Computed properties of ZrTiTa2Si3Ge (Pm)

ZrTiTa2Si3Ge was derived from Ti2Ta2Si3Ge (Pm; itself made from TiSi by substitution) by making a 1 + 1 superlattice of Ti and Zr (100) planes (on the ordered crystal's own axes).

How was it computed?
PBE: plane-wave DFT (our DFT code), gave the structure
PET-MAD-S 1.6: machine-learned potential, relaxed for itself

Computing times, on virtual CPUs of a shared Intel Xeon (Granite Rapids) server
Method | k-points | One run
PBE (our DFT code) | 11×8×5 | 2.8 min on 1 CPU
MS2 (VASP) | 11×8×5 | not given
PET-MAD-S 1.6 | n/a | under 1 s on 1 CPU
One run is the wall time to compute the 8-atom cell from scratch, at fixed geometry with those k-points, plus any analysis of its bands, orbitals and charges, which differs between methods.

The density of states is a broadened average over interpolated bands, and can be 20% or more from the value at the Fermi level itself.

Where are the atoms?
The crystal is monoclinic, Pm (No. 6), with a = 4.784 Å, b = 3.613 Å, c = 7.709 Å, β = 92.2°. Its sites are Si 1a (0.660, 0, 0.747), 1b (0.064, 1/2, 0.746), 1b (0.089, 1/2, 0.244); Zr 1b (0.533, 1/2, 0.987); Ti 1a (0.035, 0, 0.013); Ge 1a (0.527, 0, 0.260); Ta 1a (0.003, 0, 0.480), 1b (0.495, 1/2, 0.522).

What does the calculation predict?
Property | PBE | PET-MAD-S 1.6
Formation energy (eV/atom) | −0.357 | −0.387
Volume per atom (Å³) | 16.64 | 16.53
Bulk modulus (GPa) | n/a | 148
Density of states within 0.4 eV of E_F (states/eV per atom) | 0.55 | n/a

It has no band gap in PBE, and the states at the Fermi level are mainly Ta d and Ti d.

What is known of its stability?
At 0 K, PET-MAD-S 1.6 finds no imaginary vibration in a supercell of 64 atoms.